Relaxed structures: CaY2Se4

Films of CaY2Se4 with (110) faces were cut to different thicknesses. Each has the bulk's composition, and bare surfaces. Indices refer to the conventional cell of the ordered crystal (Imma). The in-plane lattice was held at the bulk's, and all atoms relaxed.

CaY2Se4 (Imma), relaxed in r2SCAN+rVV10:
{"group": "Imma", "cell": {"a": 8.252, "b": 8.268, "c": 11.442}, "sites": [["Ca", "4a", 0, 0, 0], ["Se", "8h", 0, 0.0112, 0.2534], ["Se", "8i", 0.2435, 0.25, 0.5012], ["Y", "4b", 0, 0, 0.5], ["Y", "4c", 0.25, 0.25, 0.25]]}

The (110) surface of CaY2Se4 (Imma), 5.8 Å film, relaxed in HSE06:
14
Lattice="8.2197 -0.0094 0 -0.1822 8.2177 0 0 0 16.0253" pbc="T T F"
Se 4.051 7.976 5.913
Se 8.046 4.292 6.413
Ca 5.948 2.004 6.541
Se 3.983 4.208 6.619
Se -0.176 8.192 6.608
Y 2.009 6.26 6.667
Y 5.958 6.204 6.813
Y -0.076 4.072 9.212
Y 0.064 0.126 9.358
Se 6.19 2.046 9.406
Se 1.859 6.199 9.417
Ca 3.946 3.965 9.484
Se 6.189 6.111 9.612
Se 1.736 2.203 10.113

The (110) surface of CaY2Se4 (Imma), 5.8 Å film, relaxed in PBEsol:
14
Lattice="8.1156 0.0005 0 -0.1702 8.1138 0 0 0 16.0253" pbc="T T F"
Se 3.992 7.909 5.95
Se 7.958 4.227 6.427
Ca 5.89 1.992 6.557
Se 3.93 4.144 6.628
Se -0.162 8.102 6.613
Y 1.984 6.18 6.68
Y 5.884 6.135 6.822
Y -0.067 4.016 9.203
Y 0.059 0.117 9.345
Se 6.099 2.021 9.397
Se 1.857 6.126 9.412
Ca 3.906 3.934 9.468
Se 6.098 6.049 9.598
Se 1.746 2.161 10.075

The (110) surface of CaY2Se4 (Imma), 5.8 Å film, relaxed in r2SCAN:
14
Lattice="8.2196 -0.0048 0 -0.1776 8.2177 0 0 0 16.0253" pbc="T T F"
Se 4.045 7.997 5.942
Se 8.049 4.288 6.416
Ca 5.954 2.012 6.543
Se 3.985 4.205 6.618
Se -0.175 8.196 6.606
Y 2.01 6.259 6.667
Y 5.957 6.209 6.81
Y -0.072 4.069 9.215
Y 0.062 0.123 9.359
Se 6.186 2.05 9.408
Se 1.867 6.197 9.42
Ca 3.952 3.973 9.483
Se 6.184 6.114 9.609
Se 1.756 2.194 10.083

The (110) surface of CaY2Se4 (Imma), 5.8 Å film, relaxed in r2SCAN+rVV10:
14
Lattice="8.1794 0.0009 0 -0.1711 8.1776 0 0 0 16.0253" pbc="T T F"
Se 4.021 7.975 5.95
Se 8.016 4.263 6.42
Ca 5.932 2.011 6.543
Se 3.963 4.181 6.619
Se -0.167 8.164 6.607
Y 2 6.23 6.666
Y 5.929 6.185 6.809
Y -0.066 4.046 9.216
Y 0.062 0.118 9.359
Se 6.151 2.039 9.406
Se 1.869 6.17 9.419
Ca 3.94 3.961 9.483
Se 6.148 6.092 9.605
Se 1.763 2.176 10.075

The (110) surface of CaY2Se4 (Imma), 8.7 Å film, relaxed in HSE06:
21
Lattice="8.2197 -0.0094 0 -0.1822 8.2177 0 0 0 18.9247" pbc="T T F"
Se 4.029 7.98 5.93
Ca 5.953 1.994 6.524
Se 8.065 4.238 6.55
Se 3.984 4.205 6.551
Se 8.029 8.156 6.606
Y 1.993 6.248 6.652
Y 5.993 6.173 6.713
Y 8.197 0.012 9.462
Se 6.118 2.027 9.474
Se 1.892 2.106 9.45
Ca 3.996 4.126 9.462
Y 8.106 4.121 9.462
Se 6.101 6.146 9.474
Se 1.875 6.225 9.45
Y 2 2.079 12.212
Se 8.184 0.087 12.318
Y 6 2.004 12.273
Se -0.072 4.014 12.375
Se 4.009 4.047 12.374
Ca 2.04 6.259 12.4
Se 3.964 0.272 12.995

The (110) surface of CaY2Se4 (Imma), 8.7 Å film, relaxed in PBEsol:
21
Lattice="8.1156 0.0005 0 -0.1702 8.1138 0 0 0 18.9247" pbc="T T F"
Se 3.968 7.917 6.002
Ca 5.897 1.986 6.558
Se 3.929 4.143 6.582
Se 7.973 4.179 6.582
Se 7.939 8.081 6.631
Y 1.965 6.169 6.685
Y 5.916 6.109 6.755
Se 1.89 2.071 9.427
Y 8.094 0.022 9.462
Se 6.027 2.002 9.467
Ca 3.951 4.079 9.462
Y 8.009 4.079 9.462
Se 6.012 6.087 9.498
Se 1.874 6.156 9.457
Y 1.986 2.048 12.17
Y 5.936 1.988 12.239
Se 8.078 0.077 12.293
Se -0.072 3.978 12.343
Se 3.972 4.015 12.343
Ca 2.004 6.172 12.367
Se 3.933 0.241 12.923

The (110) surface of CaY2Se4 (Imma), 8.7 Å film, relaxed in r2SCAN:
21
Lattice="8.2196 -0.0048 0 -0.1776 8.2177 0 0 0 18.9247" pbc="T T F"
Se 4.021 8.005 5.964
Ca 5.96 2.005 6.526
Se 8.065 4.24 6.549
Se 3.984 4.206 6.551
Se 8.029 8.168 6.604
Y 5.99 6.183 6.712
Y 1.992 6.251 6.65
Se 1.9 2.105 9.449
Y 8.197 0.017 9.462
Se 6.115 2.032 9.472
Ca 3.999 4.128 9.462
Y 8.108 4.126 9.462
Se 1.883 6.225 9.453
Se 6.097 6.152 9.476
Y 2.008 2.074 12.213
Se 8.188 0.084 12.321
Y 6.005 2.006 12.274
Se -0.067 4.017 12.375
Se 4.013 4.051 12.374
Ca 2.037 6.251 12.399
Se 3.976 0.251 12.961

The (110) surface of CaY2Se4 (Imma), 8.7 Å film, relaxed in r2SCAN+rVV10:
21
Lattice="8.1794 0.0009 0 -0.1711 8.1776 0 0 0 18.9247" pbc="T T F"
Se 3.994 7.989 5.991
Ca 5.939 2.008 6.532
Se 3.961 4.184 6.558
Se 8.029 4.22 6.559
Se 7.995 8.145 6.61
Y 1.98 6.224 6.659
Y 5.957 6.163 6.724
Se 1.903 2.089 9.439
Y 8.157 0.023 9.462
Se 6.079 2.023 9.469
Ca 3.982 4.111 9.462
Y 8.072 4.111 9.462
Se 6.061 6.133 9.485
Se 1.885 6.199 9.456
Y 2.007 2.058 12.2
Se 8.148 0.078 12.315
Y 5.984 1.998 12.266
Se -0.065 4.002 12.365
Se 4.003 4.038 12.367
Ca 2.025 6.214 12.393
Se 3.97 0.233 12.934

The (110) surface of CaY2Se4 (Imma), 11.6 Å film, relaxed in HSE06:
28
Lattice="8.2197 -0.0094 0 -0.1822 8.2177 0 0 0 21.8241" pbc="T T F"
Se 4.043 7.972 5.883
Ca 5.954 1.99 6.521
Se 3.99 4.201 6.541
Se 8.075 4.247 6.469
Y 2.002 6.247 6.62
Se -0.178 8.177 6.598
Y 6.002 6.172 6.684
Y 8.21 0.028 9.42
Y -0.086 4.095 9.386
Ca 4.007 4.108 9.428
Se 6.123 6.138 9.443
Se 1.881 6.218 9.408
Se 6.14 2.033 9.468
Se 1.916 2.094 9.578
Se 8.116 4.062 12.246
Se 4.034 0.145 12.381
Se 8.149 0.066 12.356
Y 1.94 2.112 12.438
Y 6.101 2.093 12.404
Se 4.021 4.122 12.416
Ca 1.867 6.204 12.396
Y 4.07 0.024 15.14
Se 6.023 2.105 15.226
Y 4.047 4.245 15.204
Se 1.96 6.189 15.283
Ca 7.928 8.096 15.303
Se 2.102 2.056 15.355
Se 5.729 6.321 15.941

The (110) surface of CaY2Se4 (Imma), 11.6 Å film, relaxed in PBEsol:
28
Lattice="8.1156 0.0005 0 -0.1702 8.1138 0 0 0 21.8241" pbc="T T F"
Se 3.985 7.906 5.971
Se 7.983 4.186 6.525
Ca 5.901 1.98 6.574
Se 3.936 4.136 6.592
Se -0.164 8.088 6.643
Y 5.926 6.106 6.746
Y 1.975 6.166 6.672
Y 8.105 0.037 9.443
Y -0.081 4.043 9.414
Ca 3.961 4.062 9.448
Se 1.881 6.15 9.435
Se 6.047 2.007 9.483
Se 6.032 6.078 9.488
Se 1.913 2.058 9.576
Se 8.007 4.039 12.248
Se 3.994 0.127 12.336
Se 8.038 0.056 12.341
Y 1.918 2.087 12.41
Y 6.026 2.073 12.381
Se 3.982 4.093 12.39
Ca 1.851 6.127 12.376
Y 4.023 0.022 15.078
Se 5.963 2.089 15.181
Y 3.997 4.187 15.152
Se 1.926 6.105 15.233
Se 2.06 2.037 15.299
Ca 7.845 8.024 15.25
Se 5.694 6.232 15.854

The (110) surface of CaY2Se4 (Imma), 11.6 Å film, relaxed in r2SCAN:
28
Lattice="8.2196 -0.0048 0 -0.1776 8.2177 0 0 0 21.8241" pbc="T T F"
Se 4.033 7.998 5.917
Ca 5.96 2.003 6.522
Se 3.988 4.202 6.543
Se 8.071 4.249 6.472
Y 1.999 6.25 6.62
Se 8.039 8.18 6.596
Y 5.996 6.183 6.685
Y 8.207 0.035 9.42
Y -0.087 4.098 9.39
Ca 4.006 4.112 9.429
Se 6.115 6.146 9.446
Se 1.886 6.22 9.412
Se 6.134 2.039 9.466
Se 1.92 2.096 9.571
Se 8.119 4.069 12.254
Se 4.039 0.135 12.378
Se 8.152 0.063 12.358
Y 1.944 2.109 12.434
Y 6.104 2.094 12.404
Se 4.024 4.127 12.412
Ca 1.871 6.202 12.395
Y 4.078 0.017 15.139
Se 6.032 2.102 15.228
Y 4.052 4.24 15.204
Se 1.962 6.186 15.281
Ca 7.942 8.107 15.302
Se 2.101 2.051 15.352
Se 5.756 6.311 15.907

The (110) surface of CaY2Se4 (Imma), 11.6 Å film, relaxed in r2SCAN+rVV10:
28
Lattice="8.1794 0.0009 0 -0.1711 8.1776 0 0 0 21.8241" pbc="T T F"
Se 4.003 7.985 5.955
Ca 5.937 2.009 6.536
Se 8.032 4.231 6.494
Se 3.962 4.182 6.556
Y 1.984 6.225 6.636
Se 8.002 8.158 6.61
Y 5.961 6.166 6.708
Y 8.164 0.042 9.431
Ca 3.986 4.097 9.436
Y 8.091 4.083 9.403
Se 1.886 6.197 9.423
Se 6.094 2.032 9.471
Se 6.074 6.13 9.467
Se 1.919 2.083 9.565
Se 8.078 4.062 12.259
Se 4.029 0.123 12.357
Se 8.111 0.057 12.353
Y 1.94 2.096 12.421
Y 6.077 2.085 12.394
Se 4.013 4.114 12.401
Ca 1.869 6.17 12.388
Y 4.067 0.01 15.116
Se 6.016 2.093 15.214
Y 4.039 4.213 15.189
Se 2.089 2.04 15.33
Se 1.955 6.147 15.268
Ca 7.92 8.077 15.288
Se 5.756 6.269 15.87

The (110) surface of CaY2Se4 (Imma), 14.5 Å film, relaxed in HSE06:
35
Lattice="8.2197 -0.0094 0 -0.1822 8.2177 0 0 0 24.7235" pbc="T T F"
Se 4.032 7.964 5.865
Ca 5.941 1.982 6.503
Se 3.981 4.194 6.527
Se 8.064 4.237 6.452
Y 1.994 6.238 6.599
Se 8.03 8.158 6.572
Y 5.993 6.164 6.665
Y 8.206 0.022 9.397
Y -0.091 4.09 9.368
Ca 4.002 4.109 9.422
Se 6.119 6.132 9.421
Se 1.876 6.214 9.393
Se 6.129 2.024 9.46
Se 1.912 2.086 9.501
Se 8.125 4.042 12.225
Se 8.155 0.061 12.315
Y 1.976 2.085 12.362
Y 6.086 2.08 12.362
Se 4.016 4.1 12.408
Ca 1.885 6.194 12.362
Se 4.047 0.119 12.498
Se 2.04 2.083 15.222
Ca 8.169 0.051 15.301
Se 6.042 2.137 15.263
Y 3.965 4.139 15.327
Se 1.894 6.174 15.331
Se 5.871 6.246 15.302
Y 4.043 0.08 15.355
Y 1.775 6.149 18.124
Y 5.996 6.214 18.059
Ca 6.23 2.178 18.221
Se 3.959 4.22 18.152
Se 8.009 8.184 18.196
Se 3.925 8.141 18.271
Se 7.957 4.414 18.859

The (110) surface of CaY2Se4 (Imma), 14.5 Å film, relaxed in PBEsol:
35
Lattice="8.1156 0.0005 0 -0.1702 8.1138 0 0 0 24.7235" pbc="T T F"
Se 3.972 7.9 5.977
Se 7.972 4.176 6.529
Ca 5.889 1.973 6.577
Se 3.926 4.129 6.598
Se 7.941 8.078 6.636
Y 5.917 6.097 6.748
Y 1.967 6.157 6.672
Y 8.102 0.031 9.439
Y 8.029 4.039 9.417
Se 1.876 6.145 9.439
Se 6.036 1.998 9.494
Se 1.907 2.053 9.522
Ca 3.955 4.061 9.463
Se 6.027 6.073 9.487
Se 8.044 0.05 12.321
Se 8.015 4.02 12.251
Y 1.953 2.061 12.362
Y 6.011 2.061 12.362
Se 3.978 4.072 12.402
Ca 1.868 6.118 12.362
Se 4.007 0.102 12.473
Se 1.999 2.069 15.201
Se 5.986 2.124 15.229
Se 5.825 6.163 15.236
Y 3.993 0.084 15.307
Ca 8.067 0.062 15.261
Y 3.92 4.091 15.284
Se 1.86 6.091 15.284
Y 5.935 6.139 17.975
Ca 6.134 2.149 18.147
Se 3.911 4.158 18.087
Y 1.77 6.079 18.052
Se 7.926 8.107 18.125
Se 3.881 8.06 18.194
Se 7.88 4.337 18.747

The (110) surface of CaY2Se4 (Imma), 14.5 Å film, relaxed in r2SCAN:
35
Lattice="8.2196 -0.0048 0 -0.1776 8.2177 0 0 0 24.7235" pbc="T T F"
Se 4.022 7.992 5.901
Ca 5.948 1.996 6.505
Se 3.979 4.195 6.529
Se 8.061 4.241 6.456
Y 1.991 6.242 6.6
Se 8.029 8.171 6.571
Y 5.988 6.175 6.667
Y 8.203 0.029 9.398
Ca 4.001 4.113 9.423
Y 8.126 4.089 9.373
Se 6.11 6.142 9.425
Se 1.881 6.216 9.397
Se 6.122 2.031 9.458
Se 1.915 2.09 9.498
Se 8.125 4.053 12.234
Se 8.157 0.06 12.319
Y 1.977 2.086 12.362
Y 6.087 2.084 12.362
Se 4.017 4.107 12.405
Ca 1.888 6.195 12.362
Se 4.049 0.114 12.49
Se 2.039 2.082 15.226
Ca 8.173 0.055 15.301
Se 6.051 2.136 15.265
Y 3.97 4.138 15.325
Se 1.895 6.173 15.326
Se 5.886 6.243 15.298
Y 4.047 0.078 15.35
Y 1.785 6.148 18.123
Y 6.008 6.21 18.057
Ca 6.225 2.171 18.219
Se 3.967 4.214 18.153
Se 8.017 8.19 18.194
Se 3.935 8.144 18.267
Se 7.974 4.393 18.823

The (110) surface of CaY2Se4 (Imma), 14.5 Å film, relaxed in r2SCAN+rVV10:
35
Lattice="8.1794 0.0009 0 -0.1711 8.1776 0 0 0 24.7235" pbc="T T F"
Se 3.992 7.98 5.948
Ca 5.925 2.003 6.527
Se 8.021 4.224 6.487
Se 3.953 4.177 6.551
Y 1.975 6.218 6.624
Se 7.991 8.15 6.592
Y 5.951 6.159 6.698
Y 8.159 0.039 9.416
Ca 3.979 4.098 9.438
Y 8.084 4.081 9.396
Se 1.88 6.195 9.416
Se 6.082 2.026 9.471
Se 1.912 2.08 9.504
Se 6.068 6.128 9.456
Se 8.113 0.057 12.323
Se 8.081 4.049 12.25
Y 1.969 2.077 12.362
Y 6.058 2.078 12.362
Se 4.004 4.099 12.401
Ca 1.883 6.166 12.362
Se 4.036 0.106 12.473
Se 2.026 2.075 15.219
Y 4.033 0.074 15.328
Ca 8.138 0.057 15.285
Se 6.035 2.129 15.253
Y 3.958 4.117 15.308
Se 1.886 6.137 15.307
Se 5.878 6.205 15.268
Y 5.994 6.174 18.025
Se 3.955 4.183 18.131
Y 1.791 6.114 18.1
Ca 6.192 2.152 18.197
Se 3.925 8.109 18.236
Se 7.993 8.156 18.173
Se 7.954 4.353 18.776
